Relaxed structures: CoNi

The crystal structure of CoNi was changed from P2/m to Cmmm, CsCl type or CuPt type. The composition was held, and the atoms and the lattice relaxed within each structure's symmetry.

CoNi (P2/m), spin-polarized, relaxed in PBEsol (VASP):
{"group": "P2/m", "cell": {"a": 4.254, "b": 2.437, "c": 8.11, "beta": 99.71}, "sites": [["Co", "1b", 0, 0.5, 0], ["Co", "1d", 0.5, 0, 0], ["Co", "2m", 0.249, 0, 0.2474], ["Ni", "1c", 0, 0, 0.5], ["Ni", "1h", 0.5, 0.5, 0.5], ["Ni", "2n", 0.2513, 0.5, 0.7513]]}
